Relaxed structures: PdAu

The outermost plane of Au on both faces of a (100) film of PdAu was replaced by Cu, Ag or Hg. The film has 8 atoms in its cell. They relaxed, at the in-plane lattice that an earlier step gave it.

A (100) film of PdAu, about 9 Å thick ({0001} on the underlying hexagonal axes), relaxed in PBEsol:
8
Lattice="2.8059 0 0 0 4.8209 0 0 0 19.9954" pbc="T T F"
Pd 0 0.834 6.541
Au 1.403 3.254 6.484
Au 1.403 1.58 8.843
Pd 0 4.007 8.829
Pd 0 0.814 11.166
Au 1.403 3.241 11.152
Au 1.403 1.567 13.511
Pd 0 3.987 13.455

A (100) film of PdAu, about 9 Å thick ({0001} on the underlying hexagonal axes), relaxed in r2SCAN:
8
Lattice="2.8059 0 0 0 4.8209 0 0 0 19.9954" pbc="T T F"
Au 1.403 3.282 6.411
Pd 0 0.862 6.479
Au 1.403 1.575 8.823
Pd 0 4 8.805
Pd 0 0.821 11.19
Au 1.403 3.246 11.173
Pd 0 3.959 13.516
Au 1.403 1.539 13.584

A (100) film of PdAu, about 9 Å thick ({0001} on the underlying hexagonal axes), with Cu for the outermost Au, relaxed in PBEsol:
8
Lattice="2.8059 0 0 0 4.8209 0 0 0 20.0265" pbc="T T F"
Pd 0 0.768 6.61
Cu 1.403 3.22 6.761
Pd 0 3.996 8.837
Au 1.403 1.579 8.852
Pd 0 0.825 11.189
Au 1.403 3.242 11.174
Cu 1.403 1.601 13.265
Pd 0 4.053 13.416

A (100) film of PdAu, about 9 Å thick ({0001} on the underlying hexagonal axes), with Cu for the outermost Au, relaxed in r2SCAN:
8
Lattice="2.8059 0 0 0 4.8209 0 0 0 20.0265" pbc="T T F"
Pd 0 0.774 6.551
Cu 1.403 3.227 6.718
Au 1.403 1.572 8.83
Pd 0 3.987 8.813
Pd 0 0.834 11.214
Au 1.403 3.249 11.197
Cu 1.403 1.594 13.309
Pd 0 4.047 13.475

A (100) film of PdAu, about 9 Å thick ({0001} on the underlying hexagonal axes), with Ag for the outermost Au, relaxed in PBEsol:
8
Lattice="2.8059 0 0 0 4.8209 0 0 0 20.0265" pbc="T T F"
Ag 1.403 3.204 6.497
Pd 0 0.781 6.591
Pd 0 4.002 8.842
Au 1.403 1.583 8.854
Pd 0 0.819 11.184
Au 1.403 3.238 11.172
Pd 0 4.04 13.435
Ag 1.403 1.617 13.529

A (100) film of PdAu, about 9 Å thick ({0001} on the underlying hexagonal axes), with Ag for the outermost Au, relaxed in r2SCAN:
8
Lattice="2.8059 0 0 0 4.8209 0 0 0 20.0265" pbc="T T F"
Ag 1.403 3.213 6.426
Pd 0 0.79 6.534
Au 1.403 1.576 8.833
Pd 0 3.993 8.816
Pd 0 0.828 11.21
Au 1.403 3.244 11.194
Pd 0 4.031 13.493
Ag 1.403 1.608 13.601

A (100) film of PdAu, about 9 Å thick ({0001} on the underlying hexagonal axes), with Hg for the outermost Au, relaxed in PBEsol (doubtful: the cells may differ in a second way, such as a distortion that only some of them made, so their differences needn't come from the stated change):
8
Lattice="2.8059 0 0 0 4.8209 0 0 0 20.0265" pbc="T T F"
Hg 1.403 3.601 6.129
Pd 0 1.192 6.724
Pd 0 3.611 8.547
Au 1.403 1.202 9.087
Au 1.403 3.619 10.939
Pd 0 1.21 11.479
Pd 0 3.629 13.303
Hg 1.403 1.219 13.898

A (100) film of PdAu, about 9 Å thick ({0001} on the underlying hexagonal axes), with Hg for the outermost Au, relaxed in r2SCAN (doubtful: the cells may differ in a second way, such as a distortion that only some of them made, so their differences needn't come from the stated change):
8
Lattice="2.8059 0 0 0 4.8209 0 0 0 20.0265" pbc="T T F"
Hg 1.403 3.605 6.037
Pd 0 1.195 6.687
Pd 0 3.612 8.498
Au 1.403 1.202 9.092
Au 1.403 3.618 10.935
Pd 0 1.209 11.529
Pd 0 3.626 13.339
Hg 1.403 1.216 13.989
